Relaxed structures: Mg3ZnO4

The amount of Al in strained Mg3ZnO4 was varied, by putting it in place of one Mg atom (site 1 of 3) in cells of 32 and 16 atoms. In each cell the atoms and the lattice normal to the strained plane relaxed.

Mg3ZnO4 (Cm), under -1.5% of biaxial strain in the (11-20) plane, relaxed in PBEsol (VASP):
{"group": "Cm", "cell": {"a": 5.602, "b": 3.332, "c": 10.031, "beta": 90.0}, "sites": [["Mg", "2a", 0.002, 0, 0.2511], ["Mg", "2a", 0.1647, 0.5, 0.0014], ["Mg", "2a", 0.1651, 0.5, 0.5015], ["O", "2a", 0.0028, 0, 0.9529], ["O", "2a", 0.003, 0, 0.4485], ["O", "2a", 0.1632, 0.5, 0.6998], ["O", "2a", 0.164, 0.5, 0.1989], ["Zn", "2a", 0.0018, 0, 0.755]]}

Al substituting for Mg (site 1 of 3) in Mg3ZnO4 (Cm), under -1.5% of biaxial strain in the (11-20) plane, 8.33% Al, relaxed in PBEsol (VASP):
32
Lattice="0 -5.6025 3.3347 0 -5.6025 -3.3347 10.0306 0 -3.3347" pbc="T T T"
O 8.16 -6.527 -5.002
Al 9.961 -6.534 -5.002
O 5.559 -5.623 -3.352
O 8.063 -9.322 -3.339
Zn 2.476 -5.622 -3.309
Mg 7.524 -5.604 -3.326
Mg 4.986 -3.726 -3.338
O 8.063 -3.719 -3.33
O 0.389 -5.69 -3.195
Zn 2.49 -8.401 -1.667
O 5.555 -8.426 -1.667
Mg 7.531 -8.414 -1.667
O 0.4 -8.273 -1.667
O 3.043 -6.521 -1.667
Mg 5.03 -6.528 -1.667
O 8.062 -6.512 -1.667
O 0.454 -2.812 -1.667
Zn 2.458 -2.816 -1.667
O 5.544 -2.806 -1.667
Mg 7.511 -2.83 -1.667
Mg 4.942 -0.924 -1.667
O 0.389 -5.69 -0.14
Mg 0.005 -9.318 0.014
O 2.977 -9.326 -0.005
Zn 2.476 -5.622 -0.025
O 5.559 -5.623 0.017
Mg 7.524 -5.604 -0.009
Mg 0.005 -3.715 -0.014
O 2.977 -3.723 0.005
Mg 4.986 -3.726 0.003
Mg 0.011 -6.531 1.667
O 2.941 -6.505 1.667

Al substituting for Mg (site 1 of 3) in Mg3ZnO4 (Cm), under -1.5% of biaxial strain in the (11-20) plane, 16.7% Al, relaxed in PBEsol (VASP):
16
Lattice="0 0 3.326 0 -5.6025 0 10.0306 -2.8012 -1.663" pbc="T T T"
Zn 2.468 -5.634 0
O 5.582 -5.601 0
Mg 7.539 -5.632 0
Mg 0.038 -3.721 0
O 2.95 -3.715 0
Mg 4.956 -3.729 0
O 8.149 -3.726 0
Al 9.952 -3.728 0
O 0.275 -0.172 0
Mg 5.033 -6.525 1.663
O 8.082 -6.524 1.663
Zn 2.471 -2.787 1.663
O 5.58 -2.832 1.663
Mg 7.536 -2.8 1.663
O 0.379 -2.651 1.663
O 3.051 -0.917 1.663
